Relaxed structures: In2Ga3As5

Films of In2Ga3As5 with (11-20) faces were cut to different thicknesses. Each has the bulk's composition, and bare surfaces. Indices refer to the conventional cell of the ordered crystal (R3m). On the cubic axes of the simpler crystal in which Ga and In aren't told apart, (11-20) is of the type {110}. The in-plane lattice was held at the bulk's, and all atoms relaxed.

The (11-20) surface of In2Ga3As5 (R3m), 4.2 Å film, relaxed in PBE (VASP):
20
Lattice="17.3185 -0.0006 0 -1.0146 7.1901 0 0 0 15.0968" pbc="T T F"
As 4.363 1.729 6.121
As 14.526 3.098 6.117
As 11.243 0.098 6.33
As 0.067 5.91 6.322
As 7.254 4.544 6.355
Ga 6.49 2.345 7.207
Ga 16.652 3.708 7.214
In 2.44 6.695 7.247
In 13.617 0.879 7.255
Ga 9.45 5.146 7.304
Ga 9.957 1.55 7.793
In 13.11 4.474 7.842
Ga 17.159 0.113 7.882
In 2.948 3.1 7.85
Ga 5.983 5.94 7.89
As 7.761 0.948 8.742
As 0.574 2.315 8.775
As 10.735 3.693 8.767
As 3.855 5.324 8.975
As 14.019 6.693 8.979

The (11-20) surface of In2Ga3As5 (R3m), 6.3 Å film, relaxed in PBE (VASP):
30
Lattice="17.3185 -0.0006 0 -1.0146 7.1901 0 0 0 17.1928" pbc="T T F"
As 4.22 1.913 6.148
As 14.363 3.307 6.148
As 11.004 0.311 6.336
As -0.116 6.083 6.333
As 7.136 4.662 6.353
In 13.569 0.866 6.788
In 2.443 6.654 6.785
Ga 6.513 2.331 6.936
Ga 16.655 3.737 6.932
Ga 9.466 5.168 6.973
As 7.754 0.919 8.596
Ga 10.271 1.218 8.596
As 0.589 2.328 8.596
In 3.292 2.697 8.596
As 10.749 3.745 8.596
In 13.447 4.103 8.596
As 3.859 5.303 8.596
Ga 6.36 5.575 8.596
As 13.978 6.715 8.596
Ga -0.833 6.976 8.596
Ga 9.466 5.168 10.219
Ga 6.513 2.331 10.257
Ga 16.655 3.737 10.261
In 13.569 0.866 10.405
In 2.443 6.654 10.408
As 7.136 4.662 10.84
As 11.004 0.311 10.857
As -0.116 6.083 10.86
As 4.22 1.913 11.045
As 14.363 3.307 11.045

The (11-20) surface of In2Ga3As5 (R3m), 8.4 Å film, relaxed in PBE (VASP):
40
Lattice="17.3185 -0.0006 0 -1.0146 7.1901 0 0 0 19.2887" pbc="T T F"
As 4.264 1.885 6.056
As 14.372 3.29 6.054
As 11.016 0.305 6.357
As 7.111 4.673 6.384
As -0.122 6.088 6.351
In 13.551 0.922 6.91
In 2.411 6.71 6.896
Ga 6.483 2.359 7.034
Ga 16.596 3.769 7.013
Ga 9.405 5.208 7.103
In 3.195 2.789 8.356
In 13.339 4.195 8.368
Ga 10.216 1.302 8.512
Ga 6.259 5.662 8.526
Ga -0.901 7.068 8.519
As 0.54 2.388 8.638
As 7.725 0.971 8.667
As 10.687 3.799 8.666
As 3.786 5.351 8.677
As 13.939 6.757 8.677
As 11.194 0.204 10.623
As 4.293 1.756 10.612
As 14.446 3.162 10.611
As 7.218 4.566 10.621
As 0.032 5.983 10.651
Ga 6.766 2.067 10.762
Ga -0.394 3.473 10.77
Ga 9.709 4.897 10.776
In 13.847 0.6 10.921
In 2.688 6.384 10.933
Ga 9.913 1.613 12.186
Ga 17.103 0.174 12.276
Ga 5.975 5.954 12.255
In 2.919 3.115 12.393
In 13.044 4.517 12.379
As 7.619 1.078 12.905
As 0.385 2.492 12.938
As 10.509 3.9 12.932
As 3.757 5.48 13.232
As 13.864 6.885 13.235
